Relaxed structures: SnGe

In SnGe, every Sn atom was replaced by Si, Pt or Pb. Each began in the structure of SnGe, and the atoms and the lattice relaxed within its symmetry.

SiGe (R3m), relaxed in PBEsol (VASP):
{"group": "R3m", "cell": {"a": 3.921, "c": 47.955}, "sites": [["Ge", "3a", 0, 0, 0.0488], ["Ge", "3a", 0, 0, 0.1001], ["Ge", "3a", 0, 0, 0.3001], ["Ge", "3a", 0, 0, 0.4998], ["Ge", "3a", 0, 0, 0.8511], ["Si", "3a", 0, 0, 0.2499], ["Si", "3a", 0, 0, 0.4499], ["Si", "3a", 0, 0, 0.6501], ["Si", "3a", 0, 0, 0.699], ["Si", "3a", 0, 0, 0.9011]]}

PbGe (R3m), unstable to distortion according to a learned potential, relaxed in PBEsol (VASP):
{"group": "R3m", "cell": {"a": 4.43, "c": 55.688}, "sites": [["Ge", "3a", 0, 0, 0.0554], ["Ge", "3a", 0, 0, 0.0993], ["Ge", "3a", 0, 0, 0.3008], ["Ge", "3a", 0, 0, 0.4995], ["Ge", "3a", 0, 0, 0.8438], ["Pb", "3a", 0, 0, 0.2522], ["Pb", "3a", 0, 0, 0.45], ["Pb", "3a", 0, 0, 0.651], ["Pb", "3a", 0, 0, 0.7049], ["Pb", "3a", 0, 0, 0.893]]}

PtGe (R3m), held on the lattice of SnGe, relaxed in PBEsol (VASP):
{"group": "R3m", "cell": {"a": 4.317, "c": 53.332}, "sites": [["Ge", "3a", 0, 0, 0.0018], ["Ge", "3a", 0, 0, 0.1462], ["Ge", "3a", 0, 0, 0.2765], ["Ge", "3a", 0, 0, 0.5299], ["Ge", "3a", 0, 0, 0.8806], ["Pt", "3a", 0, 0, 0.2289], ["Pt", "3a", 0, 0, 0.4845], ["Pt", "3a", 0, 0, 0.6135], ["Pt", "3a", 0, 0, 0.6625], ["Pt", "3a", 0, 0, 0.9256]]}
